Relaxed structures: In5Ga2Sb7

In In5Ga2Sb7, one In atom in 15 (site 3 of 3) was replaced by Sn or Hg. All runs used one cell of 42 atoms, in which the atoms and the lattice relaxed.

In5Ga2Sb7 (F222), relaxed in PBEsol:
{"group": "F222", "cell": {"a": 3.149, "b": 8.056, "c": 56.66}, "sites": [["Ga", "8h", 0.25, 0.25, 0.0332], ["In", "4d", 0.25, 0.25, 0.75], ["In", "8h", 0.25, 0.25, 0.1766], ["In", "8h", 0.25, 0.25, 0.6031], ["Sb", "4b", 0, 0, 0.5], ["Sb", "8g", 0, 0, 0.0657], ["Sb", "8g", 0, 0, 0.2134], ["Sb", "8g", 0, 0, 0.3599]]}

Sn substituting for In (site 3 of 3) in In5Ga2Sb7 (F222), 1 in 15, relaxed in r2SCAN:
{"group": "F222", "cell": {"a": 8.112, "b": 9.606, "c": 57.087}, "sites": [["Ga", "8g", 0, 0, 0.2832], ["Ga", "16k", 0.0004, 0.1655, 0.7832], ["In", "8f", 0, 0.1706, 0.5], ["In", "8g", 0, 0, 0.147], ["In", "8g", 0, 0, 0.4259], ["In", "16k", 0.0006, 0.1667, 0.3531], ["In", "16k", 0.0013, 0.1664, 0.9266], ["Sb", "4d", 0.25, 0.25, 0.75], ["Sb", "8h", 0.25, 0.25, 0.037], ["Sb", "8h", 0.25, 0.25, 0.1842], ["Sb", "8h", 0.25, 0.25, 0.61], ["Sb", "8i", 0.25, 0.0834, 0.25], ["Sb", "16k", 0.2461, 0.0824, 0.5369], ["Sb", "16k", 0.2493, 0.0834, 0.6841], ["Sb", "16k", 0.2494, 0.0839, 0.11], ["Sn", "4a", 0, 0, 0]]}

Sn substituting for In (site 3 of 3) in In5Ga2Sb7 (F222), 1 in 15, relaxed in PBEsol:
{"group": "F222", "cell": {"a": 8.056, "b": 9.452, "c": 56.686}, "sites": [["Ga", "8g", 0, 0, 0.283], ["Ga", "16k", 0.0001, 0.1668, 0.2169], ["In", "8f", 0, 0.1682, 0.5], ["In", "8g", 0, 0, 0.1472], ["In", "8g", 0, 0, 0.4258], ["In", "16k", 0.0001, 0.1666, 0.353], ["In", "16k", 0.0006, 0.1666, 0.9266], ["Sb", "4d", 0.25, 0.25, 0.75], ["Sb", "8h", 0.25, 0.25, 0.0368], ["Sb", "8h", 0.25, 0.25, 0.1843], ["Sb", "8h", 0.25, 0.25, 0.6101], ["Sb", "8i", 0.25, 0.0834, 0.25], ["Sb", "16k", 0.2466, 0.0828, 0.537], ["Sb", "16k", 0.2488, 0.0837, 0.1102], ["Sb", "16k", 0.2494, 0.0834, 0.6843], ["Sn", "4a", 0, 0, 0]]}

Hg substituting for In (site 3 of 3) in In5Ga2Sb7 (F222), 1 in 15, relaxed in r2SCAN:
{"group": "F222", "cell": {"a": 8.113, "b": 9.562, "c": 57.093}, "sites": [["Ga", "8g", 0, 0, 0.2833], ["Ga", "16k", 0.0013, 0.1629, 0.7833], ["Hg", "4a", 0, 0, 0], ["In", "8f", 0, 0.1709, 0.5], ["In", "8g", 0, 0, 0.1466], ["In", "8g", 0, 0, 0.4271], ["In", "16k", 0.0015, 0.167, 0.3534], ["In", "16k", 0.0016, 0.1664, 0.9269], ["Sb", "4d", 0.25, 0.25, 0.75], ["Sb", "8h", 0.25, 0.25, 0.0367], ["Sb", "8h", 0.25, 0.25, 0.1843], ["Sb", "8h", 0.25, 0.25, 0.6098], ["Sb", "8i", 0.25, 0.0837, 0.25], ["Sb", "16k", 0.2487, 0.0833, 0.6839], ["Sb", "16k", 0.249, 0.0834, 0.3905], ["Sb", "16k", 0.2494, 0.0823, 0.5366]]}

Hg substituting for In (site 3 of 3) in In5Ga2Sb7 (F222), 1 in 15, relaxed in PBEsol:
{"group": "F222", "cell": {"a": 8.051, "b": 9.422, "c": 56.672}, "sites": [["Ga", "8g", 0, 0, 0.2833], ["Ga", "16k", 0.0008, 0.165, 0.7832], ["Hg", "4a", 0, 0, 0], ["In", "8f", 0, 0.1715, 0.5], ["In", "8g", 0, 0, 0.1465], ["In", "8g", 0, 0, 0.4274], ["In", "16k", 0.0013, 0.1668, 0.3533], ["In", "16k", 0.0019, 0.1667, 0.9268], ["Sb", "4d", 0.25, 0.25, 0.75], ["Sb", "8h", 0.25, 0.25, 0.0368], ["Sb", "8h", 0.25, 0.25, 0.1844], ["Sb", "8h", 0.25, 0.25, 0.6099], ["Sb", "8i", 0.25, 0.0835, 0.25], ["Sb", "16k", 0.2482, 0.0822, 0.9638], ["Sb", "16k", 0.2489, 0.0833, 0.3905], ["Sb", "16k", 0.2497, 0.0833, 0.6841]]}
